Ge5S2Se3 (Immm)

The starting structure is that of GeSe (Fm-3m), with 2/5 of the Se replaced by S in one ordered arrangement.

GPAW relaxed the cell in PBEsol, with GPAW's PBE PAW data sets, plane waves to 400 eV, Gaussian smearing of 0.02 eV. A copy was also relaxed with the machine-learned potential MACE-MPA-0 and r2SCAN (GPAW).

Computing times, on virtual CPUs of a shared server
Method | k-points | One run
PBEsol (GPAW) | 7×7×7 | 6.2 min on 2 CPUs
r2SCAN (GPAW) | 7×7×7 | 14 min on 8 CPUs
MACE-MPA-0 | n/a | under 1 s on 1 CPU
One run is the wall time to compute the 10-atom cell from scratch, at fixed geometry with those k-points, plus any analysis of its bands, orbitals and charges, which differs between methods.

A machine-learned potential finds that this structure, once disturbed, distorts and gains at least 27 meV per atom. The formation energy's elemental references include the S8 molecule.

data_Ge5S2Se3
_symmetry_space_group_name_H-M 'Immm'
_symmetry_Int_Tables_number 71
_cell_length_a 3.864
_cell_length_b 5.474
_cell_length_c 19.331
_cell_angle_alpha 90
_cell_angle_beta 90
_cell_angle_gamma 90
loop_
_atom_site_label
_atom_site_fract_x
_atom_site_fract_y
_atom_site_fract_z
S1 0 0.5 0.0982
Ge1 0 0 0.306
Ge2 0 0 0.1011
Ge3 0 0 0.5
Se1 0.5 0 0.2018
Se2 0.5 0 0

At 0 K, MACE-MPA-0 finds it unstable, with imaginary vibration at the zone centre (down to 99i cm⁻¹).

Method | Formation energy (eV/atom) | Volume per atom (Å³)
PBEsol | −0.261 | 20.44
MACE-MPA-0 | −0.209 | 21.77
r2SCAN | n/a | 21.04

It has no band gap in PBEsol.